Relaxed structures: Sr2MgOsO6

Shear strain was applied to Sr2MgOsO6 between [110] and [001]. The strain is the decrease of the right angle between them, in hundredths of a radian. Only the atoms relaxed in the strained cells.

Sr2MgOsO6 (Fm-3m), +2.25% shear strain between [110] and [001], spin-polarized, relaxed in PBEsol (VASP):
{"group": "C2/m", "cell": {"a": 9.53, "b": 5.561, "c": 5.561, "beta": 124.4}, "sites": [["Mg", "2d", 0, 0.5, 0.5], ["O", "4i", 0.2438, 0, 0.2422], ["O", "8j", 0.0007, 0.2438, 0.7569], ["Os", "2a", 0, 0, 0], ["Sr", "4i", 0.2499, 0.5, 0.2494]]}

Sr2MgOsO6 (Fm-3m), +4.5% shear strain between [110] and [001], spin-polarized, relaxed in PBEsol (VASP):
{"group": "C2/m", "cell": {"a": 9.428, "b": 5.561, "c": 5.562, "beta": 123.54}, "sites": [["Mg", "2d", 0, 0.5, 0.5], ["O", "4i", 0.2438, 0, 0.2407], ["O", "8j", 0.0015, 0.2439, 0.7577], ["Os", "2a", 0, 0, 0], ["Sr", "4i", 0.2496, 0.5, 0.2486]]}

Sr2MgOsO6 (Fm-3m), +6.75% shear strain between [110] and [001], spin-polarized, relaxed in PBEsol (VASP):
{"group": "C2/m", "cell": {"a": 9.326, "b": 5.561, "c": 5.564, "beta": 122.67}, "sites": [["Mg", "2d", 0, 0.5, 0.5], ["O", "4i", 0.2438, 0, 0.2396], ["O", "8j", 0.0025, 0.244, 0.7587], ["Os", "2a", 0, 0, 0], ["Sr", "4i", 0.2491, 0.5, 0.2475]]}
